Relaxed structures: AlGaO3

In AlGaO3, every Al atom was replaced by Ti, V or Y. Each began in the structure of AlGaO3, and the atoms and the lattice relaxed within its symmetry.

AlGaO3 (R3c), relaxed in HSEsol (VASP):
{"group": "R3c", "cell": {"a": 4.84, "c": 13.091}, "sites": [["Al", "6a", 0, 0, 0.3505], ["Ga", "6a", 0, 0, 0.1417], ["O", "18b", 0.038, 0.3535, 0.4193]]}

VGaO3 (R3c), spin-polarized, relaxed in PBEsol (VASP):
{"group": "R3c", "cell": {"a": 5.025, "c": 13.551}, "sites": [["Ga", "6a", 0, 0, 0.1426], ["O", "18b", 0.0284, 0.358, 0.4195], ["V", "6a", 0, 0, 0.3489]]}

YGaO3 (R3c), relaxed in r2SCAN (VASP):
{"group": "R3c", "cell": {"a": 5.411, "c": 13.32}, "sites": [["Ga", "6a", 0, 0, 0.147], ["O", "18b", 0.0121, 0.412, 0.4082], ["Y", "6a", 0, 0, 0.3784]]}

YGaO3 (R3c), relaxed in HSEsol (VASP):
{"group": "R3c", "cell": {"a": 5.358, "c": 13.225}, "sites": [["Ga", "6a", 0, 0, 0.1467], ["O", "18b", 0.0126, 0.412, 0.4087], ["Y", "6a", 0, 0, 0.3771]]}

VGaO3 (R3c), held on the lattice of AlGaO3, spin-polarized, relaxed in r2SCAN (VASP):
{"group": "R3c", "cell": {"a": 4.878, "c": 13.194}, "sites": [["Ga", "6a", 0, 0, 0.3547], ["O", "18b", 0.0312, 0.3595, 0.916], ["V", "6a", 0, 0, 0.1474]]}

VGaO3 (R3c), held on the lattice of AlGaO3, spin-polarized, relaxed in PBEsol (VASP):
{"group": "R3c", "cell": {"a": 4.89, "c": 13.202}, "sites": [["Ga", "6a", 0, 0, 0.3561], ["O", "18b", 0.0027, 0.3089, 0.2478], ["V", "6a", 0, 0, 0.1506]]}
